Relaxed structures: FePt4Zn

Biaxial strain was applied to FePt4Zn in the (001) plane. Positive strain is tensile. The atoms and the rest of the lattice relaxed, so that the only stress is the imposed one.

FePt4Zn (P4/mmm), spin-polarized, relaxed in LDA (our DFT code):
{"group": "P4/mmm", "cell": {"a": 2.726, "c": 11.127}, "sites": [["Fe", "1a", 0, 0, 0], ["Pt", "2g", 0, 0, 0.3401], ["Pt", "2h", 0.5, 0.5, 0.156], ["Zn", "1d", 0.5, 0.5, 0.5]]}

FePt4Zn (P4/mmm), spin-polarized, relaxed in SCAN+rVV10 (VASP):
{"group": "P4/mmm", "cell": {"a": 2.72, "c": 11.314}, "sites": [["Fe", "1a", 0, 0, 0], ["Pt", "2g", 0, 0, 0.3402], ["Pt", "2h", 0.5, 0.5, 0.1575], ["Zn", "1d", 0.5, 0.5, 0.5]]}

FePt4Zn (P4/mmm), spin-polarized, relaxed in r2SCAN (our DFT code):
{"group": "P4/mmm", "cell": {"a": 2.772, "c": 11.292}, "sites": [["Fe", "1a", 0, 0, 0], ["Pt", "2g", 0, 0, 0.3416], ["Pt", "2h", 0.5, 0.5, 0.1573], ["Zn", "1d", 0.5, 0.5, 0.5]]}

FePt4Zn (P4/mmm), -1.5% biaxial strain in the (001) plane, spin-polarized, relaxed in PBEsol (VASP) (doubtful):
{"group": "P4/mmm", "cell": {"a": 2.704, "c": 11.455}, "sites": [["Fe", "1a", 0, 0, 0], ["Pt", "2g", 0, 0, 0.3388], ["Pt", "2h", 0.5, 0.5, 0.1567], ["Zn", "1d", 0.5, 0.5, 0.5]]}

FePt4Zn (P4/mmm), -1.5% biaxial strain in the (001) plane, spin-polarized, relaxed in LDA (our DFT code) (doubtful):
{"group": "P4/mmm", "cell": {"a": 2.685, "c": 11.332}, "sites": [["Fe", "1a", 0, 0, 0], ["Pt", "2g", 0, 0, 0.3394], ["Pt", "2h", 0.5, 0.5, 0.1561], ["Zn", "1d", 0.5, 0.5, 0.5]]}

FePt4Zn (P4/mmm), -1.5% biaxial strain in the (001) plane, spin-polarized, relaxed in SCAN+rVV10 (VASP):
{"group": "P4/mmm", "cell": {"a": 2.679, "c": 11.52}, "sites": [["Fe", "1a", 0, 0, 0], ["Pt", "2g", 0, 0, 0.3398], ["Pt", "2h", 0.5, 0.5, 0.158], ["Zn", "1d", 0.5, 0.5, 0.5]]}

FePt4Zn (P4/mmm), -1.5% biaxial strain in the (001) plane, spin-polarized, relaxed in r2SCAN (our DFT code) (doubtful):
{"group": "P4/mmm", "cell": {"a": 2.73, "c": 11.508}, "sites": [["Fe", "1a", 0, 0, 0], ["Pt", "2g", 0, 0, 0.3411], ["Pt", "2h", 0.5, 0.5, 0.1578], ["Zn", "1d", 0.5, 0.5, 0.5]]}

FePt4Zn (P4/mmm), -3% biaxial strain in the (001) plane, spin-polarized, relaxed in PBEsol (VASP) (doubtful):
{"group": "P4/mmm", "cell": {"a": 2.663, "c": 11.657}, "sites": [["Fe", "1a", 0, 0, 0], ["Pt", "2g", 0, 0, 0.3384], ["Pt", "2h", 0.5, 0.5, 0.1568], ["Zn", "1d", 0.5, 0.5, 0.5]]}

FePt4Zn (P4/mmm), -3% biaxial strain in the (001) plane, spin-polarized, relaxed in LDA (our DFT code) (doubtful):
{"group": "P4/mmm", "cell": {"a": 2.644, "c": 11.536}, "sites": [["Fe", "1a", 0, 0, 0], ["Pt", "2g", 0, 0, 0.339], ["Pt", "2h", 0.5, 0.5, 0.1562], ["Zn", "1d", 0.5, 0.5, 0.5]]}

FePt4Zn (P4/mmm), -3% biaxial strain in the (001) plane, spin-polarized, relaxed in SCAN+rVV10 (VASP):
{"group": "P4/mmm", "cell": {"a": 2.638, "c": 11.709}, "sites": [["Fe", "1a", 0, 0, 0], ["Pt", "2g", 0, 0, 0.3395], ["Pt", "2h", 0.5, 0.5, 0.1582], ["Zn", "1d", 0.5, 0.5, 0.5]]}

FePt4Zn (P4/mmm), -3% biaxial strain in the (001) plane, spin-polarized, relaxed in r2SCAN (our DFT code) (doubtful):
{"group": "P4/mmm", "cell": {"a": 2.688, "c": 11.719}, "sites": [["Fe", "1a", 0, 0, 0], ["Pt", "2g", 0, 0, 0.3406], ["Pt", "2h", 0.5, 0.5, 0.158], ["Zn", "1d", 0.5, 0.5, 0.5]]}

FePt4Zn (P4/mmm), -4.5% biaxial strain in the (001) plane, spin-polarized, relaxed in PBEsol (VASP) (doubtful):
{"group": "P4/mmm", "cell": {"a": 2.621, "c": 11.868}, "sites": [["Fe", "1a", 0, 0, 0], ["Pt", "2g", 0, 0, 0.3382], ["Pt", "2h", 0.5, 0.5, 0.1571], ["Zn", "1d", 0.5, 0.5, 0.5]]}

FePt4Zn (P4/mmm), -4.5% biaxial strain in the (001) plane, spin-polarized, relaxed in LDA (our DFT code):
{"group": "P4/mmm", "cell": {"a": 2.603, "c": 11.743}, "sites": [["Fe", "1a", 0, 0, 0], ["Pt", "2g", 0, 0, 0.3386], ["Pt", "2h", 0.5, 0.5, 0.1563], ["Zn", "1d", 0.5, 0.5, 0.5]]}

FePt4Zn (P4/mmm), -4.5% biaxial strain in the (001) plane, spin-polarized, relaxed in SCAN+rVV10 (VASP):
{"group": "P4/mmm", "cell": {"a": 2.597, "c": 11.915}, "sites": [["Fe", "1a", 0, 0, 0], ["Pt", "2g", 0, 0, 0.3395], ["Pt", "2h", 0.5, 0.5, 0.1586], ["Zn", "1d", 0.5, 0.5, 0.5]]}

FePt4Zn (P4/mmm), -4.5% biaxial strain in the (001) plane, spin-polarized, relaxed in r2SCAN (our DFT code):
{"group": "P4/mmm", "cell": {"a": 2.647, "c": 11.928}, "sites": [["Fe", "1a", 0, 0, 0], ["Pt", "2g", 0, 0, 0.3403], ["Pt", "2h", 0.5, 0.5, 0.1583], ["Zn", "1d", 0.5, 0.5, 0.5]]}

FePt4Zn (P4/mmm), -4.5% biaxial strain in the (001) plane, other dimensions held, spin-polarized, relaxed in PBEsol (VASP) (doubtful):
{"group": "P4/mmm", "cell": {"a": 2.621, "c": 11.25}, "sites": [["Fe", "1a", 0, 0, 0], ["Pt", "2g", 0, 0, 0.3392], ["Pt", "2h", 0.5, 0.5, 0.1567], ["Zn", "1d", 0.5, 0.5, 0.5]]}

FePt4Zn (P4/mmm), -4.5% biaxial strain in the (001) plane, other dimensions held, spin-polarized, relaxed in LDA (our DFT code) (doubtful):
{"group": "P4/mmm", "cell": {"a": 2.603, "c": 11.126}, "sites": [["Fe", "1a", 0, 0, 0], ["Pt", "2g", 0, 0, 0.3397], ["Pt", "2h", 0.5, 0.5, 0.156], ["Zn", "1d", 0.5, 0.5, 0.5]]}

FePt4Zn (P4/mmm), -4.5% biaxial strain in the (001) plane, other dimensions held, spin-polarized, relaxed in SCAN+rVV10 (VASP):
{"group": "P4/mmm", "cell": {"a": 2.597, "c": 11.314}, "sites": [["Fe", "1a", 0, 0, 0], ["Pt", "2g", 0, 0, 0.34], ["Pt", "2h", 0.5, 0.5, 0.1583], ["Zn", "1d", 0.5, 0.5, 0.5]]}

FePt4Zn (P4/mmm), -4.5% biaxial strain in the (001) plane, other dimensions held, spin-polarized, relaxed in r2SCAN (our DFT code) (doubtful):
{"group": "P4/mmm", "cell": {"a": 2.647, "c": 11.293}, "sites": [["Fe", "1a", 0, 0, 0], ["Pt", "2g", 0, 0, 0.3413], ["Pt", "2h", 0.5, 0.5, 0.1582], ["Zn", "1d", 0.5, 0.5, 0.5]]}
